TiPd2Ir (Fm-3m)

This crystal was modelled from TiPd2Zn (Fm-3m) by replacing Zn by Ir.

Structure relaxed by PBEsol in the program VASP. Relaxed separately: the machine-learned potential PET-OMAD-S.

Computing times, on virtual CPUs of a shared server
Method | k-points | One run
PBEsol (VASP) | 10×10×10 | not given
MS2 (GPAW) | 10×10×10 | 4.3 min on 2 CPUs
PET-OMAD-S | n/a | under 1 s on 1 CPU
One run is the wall time to compute the 4-atom cell from scratch, at fixed geometry with those k-points, plus any analysis of its bands, orbitals and charges, which differs between methods.

A machine-learned potential finds that this structure, once disturbed, distorts and gains at least 278 meV per atom. The density of states is a broadened average over interpolated bands, and can be 20% or more from the value at the Fermi level itself. The Fermi velocity is from interpolated bands, which at times puts it 10 to 20% too low.

Cubic, Fm-3m (No. 225), with a = 6.179 Å
Ti 4b (0, 0, 1/2)
Ir 4a (0, 0, 0)
Pd 8c (1/4, 1/4, 1/4)

Formation energy (eV/atom): PBEsol gives −0.233, PET-OMAD-S gives −0.240
Volume per atom (Å³): PBEsol gives 14.74, PET-OMAD-S gives 14.72
Density of states at E_F (states/eV per atom): PBEsol gives 0.91
Highest phonon at Γ (cm⁻¹): PBEsol gives 135, PET-OMAD-S gives 146
Mean Fermi velocity (10⁵ m/s): PBEsol gives 2.7

It has no band gap in PBEsol, and the states at the Fermi level are mainly Ir d, Pd d and Ti d.

At 0 K, PBEsol finds it unstable against strain.